Orthorhombic BaNiTl4 from first principles

The starting structure is that of BaIrIn4 (Pmma), with Ir replaced by Ni, and In replaced by Tl.

Method
VASP relaxed the atoms and the lattice in PBE, with PBE PAW potentials (Ni_pv, Ba_sv_GW, Tl_d), a 520 eV cutoff, Gaussian smearing of 0.1 eV and 3×6×3 k-points along the computed cell's own vectors. The spins are collinear and spin–orbit coupling is left out, so no moment has an orbital part. An atom's moment is the part within a sphere round it, so the atoms' moments needn't add up to the cell's.

Computing times, on virtual CPUs of a shared server
Method | k-points | Work | Runs | Total CPU time
PBE (VASP) | 3×6×3 | 1 cell of 12 atoms, relaxed | 9 | 8.7 h
A total includes any relaxation, mostly from another method's geometry, and further runs for band edges, spin states, other properties or references, whose cells and meshes can differ.

The PBE formation energy is against the pure elements, each relaxed by the same method, and has no fitted corrections. In a test on known compounds, such values lay typically 0.05 eV per atom from measured enthalpies, and over 0.18 in one case of ten. It doesn't show whether the crystal is stable against other compounds.

Structure
The crystal is orthorhombic (Pmma). Its 12-atom cell in fractional coordinates:
a, b, c = 8.778, 4.578, 8.423 Å; α, β, γ = 90°, 90°, 90°
Ni 0.75 0 0.8231
Ni 0.25 0 0.1769
Ba 0.25 0 0.598
Ba 0.75 0 0.402
Tl 0.25 0.5 0.9353
Tl 0.75 0.5 0.0647
Tl 0.5711 0.5 0.7028
Tl 0.4289 0.5 0.2972
Tl 0 0 0
Tl 0.9289 0.5 0.7028
Tl 0.0711 0.5 0.2972
Tl 0.5 0 0

Spin moments in μB, in the same order of atoms:
PBE: 0.00 0.00 0.00 0.00 0.00 0.00 0.00 0.00 0.00 0.00 0.00 0.00

Results
Property | Method and value
Net spin moment of the 12-atom cell | PBE gives 0.00 μB
Formation energy | PBE gives −0.118 eV/atom
Volume | PBE gives 28.21 Å³ per atom

In PBE the state given has no atom with a moment of 0.1 μB or more, and no gap or one of under 0.1 eV. Its spins started with sizes of 1.5 μB on Ni. The crystal was first relaxed from a start with parallel spins, and two other patterns of signs were then tried at that geometry. Both ended with much the same moments as the first. An order that wasn't tried may lie lower. The relaxation kept the symmetry of the atoms and their starting spins. Any distortions of under 0.02 Å were then averaged out.